Crystal record: Ru5Ir (Cmmm)

Ru5Ir was built from Fe5Ir (Cmmm) by replacing Fe by Ru.

The geometry is from PBEsol (VASP, 500 eV cutoff) under symmetry constraints. Values from the machine-learned potential PET-OMat-S follow a separate relaxation.

Computing times, on virtual CPUs of a shared Intel Xeon server
Method | k-points | One run
PBEsol (VASP) | 10×10×9 | not given
r2SCAN (Quantum ESPRESSO) | 10×10×9 | 12 min on 16 CPUs
RPA@PBEsol (VASP) | n/a | not given
PET-OMat-S | n/a | under 1 s on 1 CPU
PBEsol+DMFT (w2dynamics) | 10×10×10 | not given
One run is the wall time to compute the 6-atom cell from scratch, at fixed geometry with those k-points, plus any analysis of its bands, orbitals and charges, which differs between methods. The RPA's time for a cell covers about twenty starts of its program, on the primitive cell and several k-meshes, which count as one run. DMFT's k-points and times are for primitive cells, which can have fewer atoms, and one run covers its bands and all the iterations of its loop.

The cell's proportions changed by 40% as it relaxed. The density of states is a broadened average over interpolated bands, and can be 20% or more from the value at the Fermi level itself.

Method | Formation energy (eV/atom) | Volume per atom (Å³) | Bulk modulus (GPa) | Density of states at E_F (states/eV per atom)
PBEsol | 0.052 | 13.48 | n/a | 0.98
PET-OMat-S | 0.054 | 13.92 | 303 | n/a

It has no band gap in PBEsol, and the states at the Fermi level are mainly Ru d. Dynamical mean-field theory (PBEsol+DMFT in w2dynamics; U = 4.7 eV and J = 0.62 eV on Ru d) describes the paramagnet at 600 K. Such results depend on U and J. The paramagnet is a Fermi liquid. It has a mass enhancement of 1.2 and no large unscreened d moment.

At 0 K, PET-OMat-S finds no imaginary vibration in a supercell of 48 atoms. In PBEsol it is unstable against its elements. The RPA's numerical error is about 5 meV per atom in a crystal with a clear gap and 15 in one without (40 in a magnetic metal), or at times three times that, so it doesn't resolve smaller differences. In RPA@PBEsol (VASP), at the PBEsol geometry and so with some strain energy, this crystal's formation energy from the elements is 0.061 eV/atom.

The crystal is orthorhombic, Cmmm (No. 65), with a = 3.780 Å, b = 11.328 Å, c = 3.778 Å. Its sites are Ru 2a (0, 0, 0), 4i (0, 0.3325, 0), 4j (0, 0.1676, 1/2); Ir 2c (0, 1/2, 1/2).